Relaxed structures: Cs2U2O7

The amount of Ba in Cs2U2O7 was varied, by putting it in place of one Cs atom in cells of 33 and 22 atoms. In each cell the atoms and the lattice relaxed.

Ba substituting for Cs in Cs2U2O7 (C2/m), 16.7% Ba, spin-polarized, relaxed in PBEsol:
33
Lattice="-4.7187 0.792 6.7301 3.9992 -3.2916 6.7084 5.1128 8.2469 -0.0637" pbc="T T T"
O 4.455 8.029 1.354
O 3.447 3.288 3.083
O 4.469 5.786 3.132
U -0.652 -0.222 3.281
O 1.399 0.47 3.313
U 3.463 1.065 3.359
U 2.259 5.151 3.368
O 0.216 4.517 3.509
O 2.239 7.361 3.514
O -0.55 -0.231 5.142
O 3.425 1.27 5.241
O 5.49 3.928 5.166
O 2.456 4.936 5.244
Cs 0.506 2.372 6.091
Cs -0.696 6.443 6.204
Cs 1.746 -1.766 6.252
Ba 3.826 3.399 7.059
Cs 2.633 7.504 7.138
Cs 5.044 -0.746 7.309
O 2.305 0.779 8.144
O 1.301 4.632 8.133
O -1.284 1.744 8.228
O 5.925 2.073 8.207
O 4.855 5.656 8.237
O 2.132 -1.633 9.941
O -0.092 -0.065 10.035
U 2.138 0.608 10.007
U 0.95 4.701 9.993
O 0.956 2.491 10.054
U 5.043 5.945 10.11
O 2.988 5.297 10.295
O 2.105 0.57 11.869
O -0.008 -2.167 12.028

Ba substituting for Cs in Cs2U2O7 (C2/m), 16.7% Ba, spin-polarized, relaxed in r2SCAN:
33
Lattice="-4.7391 0.8111 6.7514 4.0469 -3.3133 6.7442 5.1491 8.3216 -0.0393" pbc="T T T"
O 4.503 8.127 1.401
O 3.461 3.299 3.114
O 4.514 5.867 3.149
U -0.649 -0.221 3.291
O 1.421 0.465 3.336
U 3.497 1.079 3.385
U 2.28 5.201 3.395
O 0.183 4.564 3.527
O 2.272 7.451 3.538
O -0.557 -0.227 5.14
O 5.537 3.973 5.2
O 3.452 1.259 5.258
O 2.469 4.997 5.27
Cs 0.525 2.417 6.114
Cs 1.785 -1.765 6.238
Cs -0.683 6.504 6.229
Ba 3.875 3.462 7.122
Cs 2.664 7.569 7.223
Cs 5.098 -0.734 7.386
O 2.333 0.795 8.207
O 1.342 4.683 8.188
O -1.268 1.769 8.289
O 5.993 2.103 8.273
O 4.937 5.745 8.317
O 2.174 -1.633 9.992
U 0.984 4.763 10.048
O -0.068 -0.051 10.084
U 2.175 0.631 10.061
O 0.97 2.506 10.11
U 5.108 6.01 10.183
O 3.078 5.354 10.359
O 2.128 0.576 11.909
O 0.028 -2.172 12.065

Ba substituting for Cs in Cs2U2O7 (C2/m), 25% Ba, spin-polarized, relaxed in PBEsol:
22
Lattice="-7.557 0.0391 0.0608 -3.5303 -3.22 6.6682 -2.487 8.1667 0.0249" pbc="T T T"
Ba -7.788 6.595 0.485
Cs -6.487 2.537 0.574
O -8.078 -0.189 1.475
O -4.182 0.671 1.502
O -9.219 4.218 1.47
O -5.693 5.333 1.594
O -4.171 3.248 3.04
O -9.429 1.743 3.2
U -8.208 -0.139 3.347
U -9.499 3.971 3.326
O -6.105 0.357 3.44
U -4.071 1.031 3.373
O -10.719 5.813 3.364
U -5.358 5.113 3.459
O -2.891 -0.837 3.595
O -7.435 4.553 3.651
O -8.158 -0.08 5.214
O -4.067 1.327 5.246
O -9.655 3.862 5.22
O -5.147 4.865 5.329
Cs -5.798 -1.638 6.198
Cs -7.159 2.49 6.193

Ba substituting for Cs in Cs2U2O7 (C2/m), 25% Ba, spin-polarized, relaxed in r2SCAN:
22
Lattice="-7.6176 0.0332 0.0401 -3.5428 -3.2411 6.687 -2.5002 8.2312 0.028" pbc="T T T"
Ba -7.843 6.64 0.487
Cs -6.537 2.562 0.591
O -8.14 -0.194 1.478
O -4.198 0.682 1.515
O -9.265 4.248 1.469
O -5.722 5.379 1.614
O -4.199 3.264 3.044
O -9.496 1.731 3.189
U -8.266 -0.147 3.338
U -9.553 4.002 3.324
O -6.16 0.361 3.422
U -4.096 1.044 3.373
O -10.801 5.87 3.351
U -5.391 5.153 3.473
O -2.898 -0.829 3.603
O -7.473 4.609 3.668
O -8.217 -0.088 5.19
O -4.105 1.328 5.235
O -9.726 3.881 5.214
O -5.177 4.913 5.338
Cs -5.812 -1.651 6.188
Cs -7.191 2.499 6.201
